Relaxed structures: Pt3In

In Pt3In, one In atom in 8 was replaced by Ti or Mo. All runs used one cell of 32 atoms, in which the atoms and the lattice relaxed.

Pt3In (Pm-3m), relaxed in HSE12:
{"group": "Pm-3m", "cell": {"a": 4.0}, "sites": [["In", "1a", 0, 0, 0], ["Pt", "3c", 0, 0.5, 0.5]]}

Ti substituting for In in Pt3In (Pm-3m), 1 in 8, relaxed in r2SCAN:
{"group": "Pm-3m", "cell": {"a": 8.004}, "sites": [["In", "1b", 0.5, 0.5, 0.5], ["In", "3c", 0, 0.5, 0.5], ["In", "3d", 0, 0, 0.5], ["Pt", "12i", 0, 0.2448, 0.2448], ["Pt", "12j", 0.249, 0.249, 0.5], ["Ti", "1a", 0, 0, 0]]}

Ti substituting for In in Pt3In (Pm-3m), 1 in 8, relaxed in PBEsol:
{"group": "Pm-3m", "cell": {"a": 7.962}, "sites": [["In", "1b", 0.5, 0.5, 0.5], ["In", "3c", 0, 0.5, 0.5], ["In", "3d", 0, 0, 0.5], ["Pt", "12i", 0, 0.2448, 0.2448], ["Pt", "12j", 0.249, 0.249, 0.5], ["Ti", "1a", 0, 0, 0]]}

Ti substituting for In in Pt3In (Pm-3m), 1 in 8, relaxed in r2SCAN+SOC:
{"group": "Pm-3m", "cell": {"a": 8.001}, "sites": [["In", "1b", 0.5, 0.5, 0.5], ["In", "3c", 0, 0.5, 0.5], ["In", "3d", 0, 0, 0.5], ["Pt", "12i", 0, 0.2449, 0.2449], ["Pt", "12j", 0.249, 0.249, 0.5], ["Ti", "1a", 0, 0, 0]]}

Ti substituting for In in Pt3In (Pm-3m), 1 in 8, relaxed in HSE06:
{"group": "Pm-3m", "cell": {"a": 7.986}, "sites": [["In", "1b", 0.5, 0.5, 0.5], ["In", "3c", 0, 0.5, 0.5], ["In", "3d", 0, 0, 0.5], ["Pt", "12i", 0, 0.2447, 0.2447], ["Pt", "12j", 0.2489, 0.2489, 0.5], ["Ti", "1a", 0, 0, 0]]}

Ti substituting for In in Pt3In (Pm-3m), 1 in 8, relaxed in HSE12:
{"group": "Pm-3m", "cell": {"a": 7.976}, "sites": [["In", "1b", 0.5, 0.5, 0.5], ["In", "3c", 0, 0.5, 0.5], ["In", "3d", 0, 0, 0.5], ["Pt", "12i", 0, 0.2447, 0.2447], ["Pt", "12j", 0.2489, 0.2489, 0.5], ["Ti", "1a", 0, 0, 0]]}

Mo substituting for In in Pt3In (Pm-3m), 1 in 8, relaxed in r2SCAN:
{"group": "Pm-3m", "cell": {"a": 8.009}, "sites": [["In", "1b", 0.5, 0.5, 0.5], ["In", "3c", 0, 0.5, 0.5], ["In", "3d", 0, 0, 0.5], ["Mo", "1a", 0, 0, 0], ["Pt", "12i", 0, 0.2436, 0.2436], ["Pt", "12j", 0.249, 0.249, 0.5]]}

Mo substituting for In in Pt3In (Pm-3m), 1 in 8, relaxed in PBEsol:
{"group": "Pm-3m", "cell": {"a": 7.966}, "sites": [["In", "1b", 0.5, 0.5, 0.5], ["In", "3c", 0, 0.5, 0.5], ["In", "3d", 0, 0, 0.5], ["Mo", "1a", 0, 0, 0], ["Pt", "12i", 0, 0.2437, 0.2437], ["Pt", "12j", 0.249, 0.249, 0.5]]}

Mo substituting for In in Pt3In (Pm-3m), 1 in 8, relaxed in r2SCAN+SOC:
{"group": "Pm-3m", "cell": {"a": 8.005}, "sites": [["In", "1b", 0.5, 0.5, 0.5], ["In", "3c", 0, 0.5, 0.5], ["In", "3d", 0, 0, 0.5], ["Mo", "1a", 0, 0, 0], ["Pt", "12i", 0, 0.2438, 0.2438], ["Pt", "12j", 0.2491, 0.2491, 0.5]]}

Mo substituting for In in Pt3In (Pm-3m), 1 in 8, relaxed in HSE06:
{"group": "Pm-3m", "cell": {"a": 7.989}, "sites": [["In", "1b", 0.5, 0.5, 0.5], ["In", "3c", 0, 0.5, 0.5], ["In", "3d", 0, 0, 0.5], ["Mo", "1a", 0, 0, 0], ["Pt", "12i", 0, 0.2432, 0.2432], ["Pt", "12j", 0.2489, 0.2489, 0.5]]}

Mo substituting for In in Pt3In (Pm-3m), 1 in 8, relaxed in HSE12:
{"group": "Pm-3m", "cell": {"a": 7.979}, "sites": [["In", "1b", 0.5, 0.5, 0.5], ["In", "3c", 0, 0.5, 0.5], ["In", "3d", 0, 0, 0.5], ["Mo", "1a", 0, 0, 0], ["Pt", "12i", 0, 0.2431, 0.2431], ["Pt", "12j", 0.2488, 0.2488, 0.5]]}
